Crystal record: RuRhNiIr (Cmm2)

This crystal was built from RuRhNiCu (Cmm2; itself made from NiCu3 by substitution) by replacing Cu by Ir.

The geometry is from PBEsol (our DFT code, 420 eV cutoff) under symmetry constraints. Values from the hybrid HSE06 (our DFT code), the machine-learned potential PET-OMat-S and r2SCAN (our DFT code) follow a separate relaxation.

Computing times, on virtual CPUs of a shared Intel Xeon server
Method | k-points | One run
PBEsol (our DFT code) | 17×17×5 | 2.8 min on 1 CPU
r2SCAN (our DFT code) | 17×17×5 | 2.5 min on 1 CPU
HSE06 (our DFT code) | 14×14×4 | 2.9 min on 6 CPUs
RPA@r2SCAN (VASP) | n/a | not given
PET-OMat-S | n/a | under 1 s on 1 CPU
One run is the wall time to compute the 4-atom cell from scratch, at fixed geometry with those k-points, plus any analysis of its bands, orbitals and charges, which differs between methods. The RPA's time for a cell covers about twenty starts of its program, on the primitive cell and several k-meshes, which count as one run.

A machine-learned potential finds that this structure, once disturbed, distorts and gains at least 264 meV per atom. The properties listed below are for a state with no moment on Ni. The Fermi velocity is from interpolated bands, which at times puts it 10 to 20% too low. HSE06 tends to make a metal's bands too wide and its moments too large, so a GGA is often nearer to measurement. The density of states is a broadened average over interpolated bands, and can be 20% or more from the value at the Fermi level itself.

The crystal is orthorhombic (Cmm2). Its primitive cell in POSCAR format:
RuRhNiIr
1.0
1.3245 -2.2575 0
1.3245 2.2575 0
0 0 8.9055
Ni Ir Ru Rh
1 1 1 1
Direct
0 0 0.9985
0 0 0.5015
0.5 0.5 0.7599
0.5 0.5 0.2401

At 0 K, PET-OMat-S finds it unstable, with imaginary vibration at the zone centre (down to 151i cm⁻¹). In PBEsol it is unstable against its elements. The RPA's numerical error is about 5 meV per atom in a crystal with a clear gap and 15 in one without, or at times three times that, so it doesn't resolve smaller differences. Its formation energies count from magnetic elements whose own energies can be 0.1 to 0.2 eV per atom off. In RPA@r2SCAN (VASP), at the PBEsol geometry and so with some strain energy, this crystal's formation energy from the elements is 0.308 eV/atom.

Property | Method and value
Formation energy (eV/atom) | PBEsol gives 0.355, HSE06 gives 0.396, PET-OMat-S gives 0.323, r2SCAN gives 0.360
Volume per atom (Å³) | PBEsol gives 13.31, HSE06 gives 13.31, PET-OMat-S gives 13.80, r2SCAN gives 13.48
Density of states at E_F (states/eV per atom) | PBEsol gives 1.70, HSE06 gives 0.87, r2SCAN gives 1.53
Mean Fermi velocity (10⁵ m/s) | PBEsol gives 3.0, HSE06 gives 5.7, r2SCAN gives 3.4

It has no band gap in PBEsol, and the states at the Fermi level are mainly Ni d, Ru d and Rh d. It has none in HSE06 either.